Computed properties of InBNSb (Pmm2)

InBNSb was built from AlBNP (Pmm2; itself made from BN by substitution) by replacing P by Sb, then replacing Al by In.

Method
The geometry is from PBEsol (VASP, 520 eV cutoff) under symmetry constraints. Values from the machine-learned potential PET-MAD-S 1.6 follow a separate relaxation.

Computing times, on virtual CPUs of a shared server
Method | k-points | One run
PBEsol (VASP) | 15×11×7 | 1.9 min on 1 CPU
r2SCAN+rVV10 (VASP) | 15×11×7 | 3.6 min on 2 CPUs
PET-MAD-S 1.6 | n/a | under 1 s on 1 CPU
One run is the wall time to compute the 4-atom cell from scratch, at fixed geometry with those k-points, plus any analysis of its bands, orbitals and charges, which differs between methods.

The cell's proportions changed by 72% as it relaxed. A machine-learned potential finds that this structure, once disturbed, distorts and gains at least 166 meV per atom. The density of states is a broadened average over interpolated bands, and can be 20% or more from the value at the Fermi level itself. The Fermi velocity is from interpolated bands, which at times puts it 10 to 20% too low.

Structure
data_InBNSb
_symmetry_space_group_name_H-M 'Pmm2'
_symmetry_Int_Tables_number 25
_cell_length_a 2.714
_cell_length_b 3.241
_cell_length_c 8.078
_cell_angle_alpha 90
_cell_angle_beta 90
_cell_angle_gamma 90
loop_
_atom_site_label
_atom_site_fract_x
_atom_site_fract_y
_atom_site_fract_z
B1 0.5 0.5 0.5942
N1 0 0.5 0.6693
In1 0 0 0.8848
Sb1 0.5 0 0.3517

Properties
Formation energy (eV/atom): PBEsol gives −0.017, PET-MAD-S 1.6 gives −0.005
Volume per atom (Å³): PBEsol gives 17.77, PET-MAD-S 1.6 gives 18.65
Density of states at E_F (states/eV per atom): PBEsol gives 0.25
Mean Fermi velocity (10⁵ m/s): PBEsol gives 7.3

It has no band gap in PBEsol.

Stability
At 0 K, PET-MAD-S 1.6 finds it unstable, with imaginary vibration at the zone centre (down to 74i cm⁻¹).